Rb2Pt4SeS5 (Cm)

Rb2Pt4SeS5 was derived from RbPt2Se3 (R-3m) by replacing 83.3% of the Se by S in an ordered pattern.

How was it computed?
HSE06: hybrid DFT (VASP), gave the structure
r2SCAN: meta-GGA DFT (VASP), relaxed for itself
PET-OMat-S+D3(BJ): machine-learned potential, relaxed for itself

Computing times, on virtual CPUs of a shared Intel Xeon server
Method | k-points | One run
HSE06 (VASP) | 2×2×2 | 8 min on 8 CPUs
r2SCAN (VASP) | 5×5×5 | 4.4 min on 4 CPUs
r2SCANh (VASP) | 2×2×2 | 5.7 min on 6 CPUs
PET-OMat-S+D3(BJ) | n/a | under 1 s on 1 CPU
One run is the wall time to compute the 12-atom cell from scratch, at fixed geometry with those k-points, plus any analysis of its bands, orbitals and charges, which differs between methods. Semilocal runs correct the energies, forces and stresses of HSE06 (VASP) and r2SCANh (VASP) for a coarse k-mesh, and a single run's time leaves them out.

Spin-orbit coupling is left out of the properties listed below, though the crystal holds Pt. The formation energy's elemental references include the S8 molecule. The HSE06 k-mesh is coarse, which can put its gap about 0.05 eV off.

What does the calculation predict?
Property | HSE06 | r2SCAN | PET-OMat-S+D3(BJ)
Band gap (eV) | 2.11 | 1.33 | n/a
Formation energy (eV/atom) | −0.834 | −0.815 | −0.702
Volume per atom (Å³) | 25.07 | 24.87 | 23.98
Bulk modulus (GPa) | n/a | n/a | 32
Harmonic-mean electron mass (m_e) | 0.470 | 0.473 | n/a

In HSE06 the gap is indirect; the valence edge is mainly Pt d and S p; the conduction edge is mainly Pt d and S p.

What is known of its stability?
At 0 K, PET-OMat-S+D3(BJ) finds no imaginary vibration at the zone centre.

Where are the atoms?
The crystal is monoclinic (Cm). Its primitive cell in POSCAR format:
Rb2Pt4SeS5
1.0
3.6815 2.1255 6.9008
-3.4728 2.0888 6.7947
0.0726 -4.052 6.7947
S Se Rb Pt
5 1 2 4
Direct
0.7749 0.2842 0.7732
0.2175 0.7188 0.227
0.7749 0.7732 0.2842
0.2175 0.227 0.7188
0.2824 0.7698 0.7698
0.714 0.2371 0.2371
0.215 0.185 0.185
0.8173 0.8024 0.8024
0.9982 0.9994 0.9994
0.4953 0.5073 0.9962
0.9978 0.4995 0.4995
0.4953 0.9962 0.5073